Relaxed structures: SrIr4Zn8

One point defect at a time was put into SrIr4Zn8: Ir-on-Zn antisite (next to 4 Ir and 6 Zn); Ir vacancy; N interstitial. The perfect cell has 26 atoms. Its lattice was held, and the atoms relaxed.

SrIr4Zn8 (C2/m), relaxed in r2SCAN:
{"group": "C2/m", "cell": {"a": 10.265, "b": 8.618, "c": 5.576, "beta": 122.9}, "sites": [["Ir", "4e", 0.25, 0.25, 0], ["Ir", "4f", 0.25, 0.25, 0.5], ["Sr", "2a", 0, 0, 0], ["Zn", "4g", 0, 0.333, 0], ["Zn", "4h", 0, 0.2356, 0.5], ["Zn", "4i", 0.1662, 0.5, 0.666], ["Zn", "4i", 0.2355, 0, 0.7358]]}

SrIr4Zn8 (C2/m), relaxed in PBEsol:
{"group": "C2/m", "cell": {"a": 10.209, "b": 8.581, "c": 5.531, "beta": 122.8}, "sites": [["Ir", "4e", 0.25, 0.25, 0], ["Ir", "4f", 0.25, 0.25, 0.5], ["Sr", "2a", 0, 0, 0], ["Zn", "4g", 0, 0.3352, 0], ["Zn", "4h", 0, 0.2331, 0.5], ["Zn", "4i", 0.1641, 0.5, 0.6639], ["Zn", "4i", 0.2332, 0, 0.7334]]}

A neutral Ir-on-Zn antisite (next to 4 Ir and 6 Zn) in SrIr4Zn8 (C2/m), 26-atom cell, relaxed in r2SCAN:
26
Lattice="4.3091 -4.3091 2.788 4.3091 4.3091 -2.788 0 8.6181 5.576" pbc="T T T"
Sr 4.298 4.349 -2.737
Ir 6.467 2.14 -1.38
Zn 4.309 2.367 -0.005
Ir 2.205 4.309 0
Zn 6.316 4.309 0
Zn 4.309 6.252 0.005
Zn 5.723 0.017 0.093
Ir 2.194 2.108 1.411
Ir 6.503 2.201 1.377
Ir 2.182 6.509 1.413
Zn 1.414 4.292 2.695
Sr 4.298 4.269 2.737
Zn 4.333 -1.359 2.77
Zn 4.333 1.359 2.806
Zn 7.184 4.329 2.812
Zn 4.317 7.156 2.802
Zn 4.317 10.08 2.774
Ir 2.158 2.169 4.168
Ir 2.146 6.435 4.163
Ir 6.455 6.492 4.201
Ir 2.182 10.727 4.163
Zn 4.305 2.283 5.579
Zn 2.284 4.309 5.576
Zn 6.313 4.309 5.576
Zn 4.305 6.335 5.573
Zn 2.875 8.598 5.552

A neutral Ir-on-Zn antisite (next to 4 Ir and 6 Zn) in SrIr4Zn8 (C2/m), 26-atom cell, relaxed in PBEsol:
26
Lattice="4.2907 -4.2907 2.7655 4.2907 4.2907 -2.7655 0 8.5814 5.5309" pbc="T T T"
Sr 4.277 4.323 -2.716
Ir 6.441 2.133 -1.37
Zn 4.291 2.381 -0.003
Ir 2.224 4.291 0
Zn 6.276 4.291 0
Zn 4.291 6.2 0.003
Zn 5.679 0.017 0.084
Ir 2.182 2.104 1.401
Ir 6.473 2.187 1.364
Ir 2.17 6.476 1.402
Zn 1.388 4.273 2.682
Sr 4.277 4.258 2.716
Zn 4.316 -1.347 2.752
Zn 4.316 1.347 2.779
Zn 7.172 4.307 2.786
Zn 4.298 7.15 2.777
Zn 4.298 10.013 2.754
Ir 2.15 2.158 4.136
Ir 2.139 6.411 4.132
Ir 2.17 10.687 4.129
Ir 6.429 6.461 4.165
Zn 4.288 2.292 5.533
Zn 2.291 4.291 5.531
Zn 6.263 4.291 5.531
Zn 4.288 6.29 5.529
Zn 2.881 8.565 5.51

A neutral Ir vacancy in SrIr4Zn8 (C2/m), 26-atom cell, relaxed in r2SCAN:
25
Lattice="4.3091 -4.3091 2.788 4.3091 4.3091 -2.788 0 8.6181 5.576" pbc="T T T"
Ir 2.174 2.152 -1.377
Sr 0.036 0.043 0.046
Zn 5.746 0.012 -0.005
Zn 4.258 2.245 0.015
Zn 2.284 4.253 -0.014
Zn 6.335 4.365 0.014
Zn 4.36 6.373 -0.015
Ir 2.145 -2.098 1.395
Ir 6.464 2.155 1.394
Ir 2.164 6.407 1.393
Ir 6.444 6.466 1.377
Zn 4.288 -1.348 2.656
Sr 4.273 4.266 2.742
Zn 7.181 4.297 2.793
Zn 4.299 7.169 2.809
Zn 4.319 10.068 2.767
Zn 4.33 1.348 2.92
Zn 1.372 4.331 2.897
Ir 2.155 6.464 4.182
Ir 6.464 6.464 4.182
Zn 2.937 8.596 5.467
Zn 4.308 2.323 5.574
Zn 2.286 4.318 5.599
Zn 6.332 4.3 5.553
Zn 4.31 6.295 5.578

A neutral Ir vacancy in SrIr4Zn8 (C2/m), 26-atom cell, relaxed in PBEsol:
25
Lattice="4.2907 -4.2907 2.7655 4.2907 4.2907 -2.7655 0 8.5814 5.5309" pbc="T T T"
Ir 2.157 2.141 -1.366
Sr 0.018 0.02 0.027
Zn 5.694 0.011 0.007
Zn 4.226 2.256 0.039
Zn 2.294 4.229 0.006
Zn 6.287 4.353 -0.006
Zn 4.355 6.325 -0.039
Ir 2.127 -2.099 1.389
Ir 6.436 2.145 1.383
Ir 2.163 6.389 1.377
Zn 4.275 -1.349 2.671
Sr 4.273 4.271 2.739
Zn 1.367 4.305 2.844
Zn 7.178 4.28 2.759
Zn 4.283 7.168 2.774
Zn 4.299 9.995 2.757
Zn 4.307 1.349 2.86
Ir 2.134 2.149 4.131
Ir 2.145 6.436 4.148
Ir 6.436 6.436 4.148
Zn 4.294 2.324 5.522
Zn 2.293 4.299 5.549
Zn 6.289 4.282 5.512
Zn 4.287 6.258 5.539
Zn 2.923 8.567 5.453

A neutral N interstitial in SrIr4Zn8 (C2/m), 26-atom cell, relaxed in r2SCAN:
{"group": "C2/m", "cell": {"a": 10.265, "b": 8.618, "c": 10.265, "beta": 114.19}, "sites": [["Ir", "4e", 0.25, 0.25, 0], ["Ir", "4f", 0.25, 0.25, 0.5], ["Ir", "8j", 0.006, 0.2411, 0.2477], ["N", "2d", 0, 0.5, 0.5], ["Sr", "4i", 0.2339, 0.5, 0.7329], ["Zn", "4g", 0, 0.235, 0], ["Zn", "4h", 0, 0.2658, 0.5], ["Zn", "4i", 0.0828, 0.5, 0.9151], ["Zn", "4i", 0.0832, 0, 0.4203], ["Zn", "4i", 0.1149, 0.5, 0.38], ["Zn", "4i", 0.1195, 0, 0.8864], ["Zn", "8j", 0.2474, 0.1659, 0.749]]}

A neutral N interstitial in SrIr4Zn8 (C2/m), 26-atom cell, relaxed in PBEsol:
{"group": "C2/m", "cell": {"a": 10.209, "b": 8.581, "c": 10.209, "beta": 114.39}, "sites": [["Ir", "4e", 0.25, 0.25, 0], ["Ir", "4f", 0.25, 0.25, 0.5], ["Ir", "8j", 0.006, 0.2414, 0.2482], ["N", "2d", 0, 0.5, 0.5], ["Sr", "4i", 0.234, 0.5, 0.7333], ["Zn", "4g", 0, 0.2332, 0], ["Zn", "4h", 0, 0.2653, 0.5], ["Zn", "4i", 0.0815, 0.5, 0.9159], ["Zn", "4i", 0.0829, 0, 0.4211], ["Zn", "4i", 0.1153, 0.5, 0.3797], ["Zn", "4i", 0.1183, 0, 0.8875], ["Zn", "8j", 0.2471, 0.1643, 0.7492]]}
